Hexagonal WMnGaC from first principles

WMnGaC was built from VMnGaC (P-6m2) by replacing V by W.

Method
The geometry is from PBEsol (GPAW, 550 eV cutoff) under symmetry constraints. Single-point runs followed with TASK (VASP). Values from the machine-learned potential PET-OMat-S and r2SCAN (VASP) follow a separate relaxation.

Computing times, on virtual CPUs of a shared AMD EPYC server
Method | k-points | One run
PBEsol (GPAW) | 16×16×3 | 1.8 min on 8 CPUs
TASK (VASP) | 16×16×3 | not given
r2SCAN (VASP) | 16×16×3 | not given
PET-OMat-S | n/a | under 1 s on 1 CPU
PBEsol+DMFT (w2dynamics) | 20×20×4 | not given
One run is the wall time to compute the 8-atom cell from scratch, at fixed geometry with those k-points, plus any analysis of its bands, orbitals and charges, which differs between methods. DMFT's k-points and times are for primitive cells, which can have fewer atoms, and one run covers its bands and all the iterations of its loop.

The formation energy's elemental references include diamond-cubic C and antiferromagnetic fcc Mn. TASK is a meta-GGA for band gaps, whose exchange depends strongly on the kinetic energy density, with LDA correlation. The density of states is a broadened average over interpolated bands, and can be 20% or more from the value at the Fermi level itself. The spins were started parallel, and another order may lie lower.

Properties
Property | Method and value
Formation energy (eV/atom) | PBEsol gives −0.092, PET-OMat-S gives −0.071
Spin moment per atom (μB) | PBEsol gives 0.35, TASK gives 0.57, r2SCAN gives 0.58
Volume per atom (Å³) | PBEsol gives 11.96, PET-OMat-S gives 12.27
Bulk modulus (GPa) | PET-OMat-S gives 184
Density of states at E_F (states/eV per atom) | PBEsol gives 0.60, TASK gives 0.43, r2SCAN gives 0.53

It has no band gap in PBEsol, and the states at the Fermi level are mainly Mn d and W d. Dynamical mean-field theory (PBEsol+DMFT in w2dynamics; U = 6 eV and J = 0.76 eV on Mn d) describes the paramagnet at 600 K. Such results depend on U and J. The paramagnet is a metal whose quasiparticles are damped, so its mass enhancement is rough. It has a mass enhancement of 2.2 and unscreened d moments of up to 1.1 μB.

Stability
At 0 K, PET-OMat-S finds no imaginary vibration in a supercell of 32 atoms.

Structure
The crystal is hexagonal (P-6m2). Its primitive cell in POSCAR format:
WMnGaC
1.0
2.9693 0 0
-1.4847 2.5715 0
0 0 12.5277
C W Mn Ga
2 2 2 2
Direct
0.6667 0.3333 0.2296
0.6667 0.3333 0.7704
0 0 0.3292
0 0 0.6708
0.3333 0.6667 0.1572
0.3333 0.6667 0.8428
0 0 0
0.3333 0.6667 0.5